Crystal record: TiZnCd2 (P4/mmm)

TiZnCd2 was derived from TiZnIn2 (P4/mmm) by replacing In by Cd.

Method
The geometry is from PBEsol (our DFT code, 420 eV cutoff) under symmetry constraints. Values from the hybrid HSE06 (our DFT code), the machine-learned potential SevenNet-l3i5 and r2SCAN (our DFT code) follow a separate relaxation.

Computing times, on virtual CPUs of a shared AMD EPYC server
Method | k-points | One run
PBEsol (our DFT code) | 9×9×9 | 19 s on 1 CPU
r2SCAN (our DFT code) | 9×9×9 | 16 s on 1 CPU
TM (VASP) | 9×9×9 | not given
HSE06 (our DFT code) | 7×7×7 | 42 s on 2 CPUs
HSE03 (our DFT code) | 7×7×7 | 41 s on 2 CPUs
SevenNet-l3i5 | n/a | under 1 s on 1 CPU
One run is the wall time to compute the 4-atom cell from scratch, at fixed geometry with those k-points, plus any analysis of its bands, orbitals and charges, which differs between methods.

The Fermi velocity is from interpolated bands, which at times puts it 10 to 20% too low. HSE06 tends to make a metal's bands too wide and its moments too large, so a GGA is often nearer to measurement. The density of states is a broadened average over interpolated bands, and can be 20% or more from the value at the Fermi level itself. A review of the runs doubts the shear modulus, bulk modulus, density of states and mean Fermi velocity from r2SCAN (our DFT code), HSE06 (our DFT code) and HSE03 (our DFT code), as a missing or small moment may come from starting with too little spin, or none.

Structure
The crystal is tetragonal (P4/mmm). Its primitive cell in fractional coordinates:
a, b, c = 4.074, 4.074, 4.216 Å; α, β, γ = 90°, 90°, 90°
Ti 0 0 0
Zn 0.5 0.5 0
Cd 0 0.5 0.5
Cd 0.5 0 0.5

Properties
Formation energy (eV/atom): PBEsol gives −0.032, HSE06 gives 0.030, SevenNet-l3i5 gives −0.050, r2SCAN gives −0.016
Volume per atom (Å³): PBEsol gives 17.50, HSE06 gives 18.22, SevenNet-l3i5 gives 18.54, r2SCAN gives 17.95
Bulk modulus (GPa): PBEsol gives 97, SevenNet-l3i5 gives 77, r2SCAN gives 93
Density of states at E_F (states/eV per atom): PBEsol gives 0.89, HSE06 gives 0.72, r2SCAN gives 0.86
Shear modulus (GPa): PBEsol gives 37, SevenNet-l3i5 gives 24, r2SCAN gives 34
Highest phonon at Γ (cm⁻¹): PBEsol gives 232, HSE06 gives 227, SevenNet-l3i5 gives 209, r2SCAN gives 231
Mean Fermi velocity (10⁵ m/s): PBEsol gives 3.3, HSE06 gives 4.1, r2SCAN gives 3.5

It has no band gap in PBEsol, and the states at the Fermi level are mainly Ti d. It has none in HSE06 or HSE03 either.

Stability
At 0 K, PBEsol finds no imaginary vibration at the zone centre, though HSE06 finds almost no stiffness against one strain.